Relaxed structures: CoAl6

In CoAl6, one Co atom in 5 was replaced by Mn, Cu or Au. All runs used one cell of 35 atoms, in which the atoms and the lattice relaxed.

Mn substituting for Co in CoAl6 (I4/mmm), 1 in 5, relaxed in PBEsol (VASP):
{"group": "I4/m", "cell": {"a": 6.249, "c": 26.646}, "sites": [["Al", "4e", 0, 0, 0.0547], ["Al", "4e", 0, 0, 0.2117], ["Al", "4e", 0, 0, 0.3675], ["Al", "16i", 0.0991, 0.7001, 0.2882], ["Al", "16i", 0.0991, 0.6997, 0.1345], ["Al", "16i", 0.1004, 0.6995, 0.4457], ["Co", "8h", 0.0967, 0.7018, 0], ["Mn", "2b", 0, 0, 0.5]]}

Cu substituting for Co in CoAl6 (I4/mmm), 1 in 5, relaxed in PBEsol (VASP):
{"group": "I4/m", "cell": {"a": 6.255, "c": 26.61}, "sites": [["Al", "4e", 0, 0, 0.0544], ["Al", "4e", 0, 0, 0.2121], ["Al", "4e", 0, 0, 0.3662], ["Al", "16i", 0.0994, 0.7, 0.2882], ["Al", "16i", 0.1003, 0.7007, 0.1346], ["Al", "16i", 0.1031, 0.6947, 0.4438], ["Co", "8h", 0.0996, 0.6976, 0], ["Cu", "2b", 0, 0, 0.5]]}

Au substituting for Co in CoAl6 (I4/mmm), 1 in 5, relaxed in PBEsol (VASP):
{"group": "I4/m", "cell": {"a": 6.276, "c": 26.745}, "sites": [["Al", "4e", 0, 0, 0.0539], ["Al", "4e", 0, 0, 0.2124], ["Al", "4e", 0, 0, 0.3653], ["Al", "16i", 0.0992, 0.6998, 0.2879], ["Al", "16i", 0.102, 0.7017, 0.1356], ["Al", "16i", 0.1074, 0.6861, 0.4414], ["Au", "2b", 0, 0, 0.5], ["Co", "8h", 0.1013, 0.6973, 0]]}
